Computed properties of Ta2NbWC2 (P3m1)

The starting structure is that of Ta2C (P-3m1), with 1/4 of the Ta replaced by W and 1/4 of the Ta replaced by Nb in one ordered arrangement.

Structure relaxed by r2SCAN in our DFT code. Relaxed separately: PBEsol (our DFT code).

Computing times, on virtual CPUs of a shared AMD EPYC server
Method | k-points | One run
r2SCAN (our DFT code) | 13×13×4 | 48 s on 1 CPU
PBEsol (our DFT code) | 13×13×4 | 35 s on 1 CPU
rSCAN (VASP) | 13×13×4 | not given
MS-B86bl (VASP) | 13×13×4 | not given
HSE06 (our DFT code) | 11×11×3 | 71 s on 4 CPUs
HISS (our DFT code) | 11×11×3 | 54 s on 4 CPUs
PBEsol+DMFT (w2dynamics) | 16×16×6 | not given
One run is the wall time to compute the 6-atom cell from scratch, at fixed geometry with those k-points, plus any analysis of its bands, orbitals and charges, which differs between methods. DMFT's k-points and times are for primitive cells, which can have fewer atoms, and one run covers its bands and all the iterations of its loop.

The formation energy's elemental references include diamond-cubic C. The plasma energy is the unscreened one, from the bands' slopes on the Fermi surface, which was sampled on a fine grid of its own, and not on the k-mesh. It is not the plasmon's energy, which is shifted by transitions between bands. Among metals that have been measured, Drude fits to optical data mostly come within 10% of such values for simple and noble metals. They are up to about 40% lower for transition metals and their compounds, and lower still for strongly correlated ones. The mean over directions is a root mean square. Spin-orbit coupling can matter with Ta and W: in tests on metals with 5d elements, it lowered the plasma energy by 5% typically and 17% at most. The resistivity is only the part that phonons cause in a perfect, ordered crystal, by the Boltzmann equation with harmonic phonons and no thermal expansion. In tests, half of 74 compounds measured 1.1 to 2 times r2SCAN's value, or 1.2 to 2.1 times PBEsol's, in part from their defects. A quarter measured more, carbides often several times as much, and a few about a third less than was computed. Spin-orbit coupling is left out, and can matter with Ta or W: in tests with Ta, W, Re, Ir and Pt, leaving it out put the resistivity 4 to 36% low. The mean over directions is the inverse of the mean conductivity, and is near a polycrystal's value.

Property | Method and value
Formation energy (eV/atom) | r2SCAN gives −0.537, PBEsol gives −0.505
Volume per atom (Å³) | r2SCAN gives 13.51, PBEsol gives 13.31
Resistivity from phonons at 300 K (mean over directions), in μΩ cm | r2SCAN gives 17.4, PBEsol gives 16.9
Drude plasma energy (mean over directions), in eV | r2SCAN gives 4.70, PBEsol gives 4.61

It has no band gap in r2SCAN, and the states at the Fermi level are mainly Ta d, Nb d and W d. It has none in HSE06 or HISS either. Dynamical mean-field theory (PBEsol+DMFT in w2dynamics; U = 3 eV and J = 0.48 eV on Nb d) describes the paramagnet at 600 K. Such results depend on U and J. The paramagnet is a Fermi liquid. It has a mass enhancement of 1.0 and no large unscreened d moment.

At 0 K, r2SCAN finds no imaginary vibration in a supercell of 300 atoms.

The crystal is trigonal (P3m1). Its primitive cell in extended XYZ format, in Å:
6
Lattice="3.1023 0 0 -1.5511 2.6867 0 0 0 9.724" pbc="T T T"
C 0 0 0.051
C 0 0 4.848
Nb 1.551 0.896 3.583
Ta 0 1.791 6.085
Ta 1.551 0.896 8.53
W 0 1.791 1.212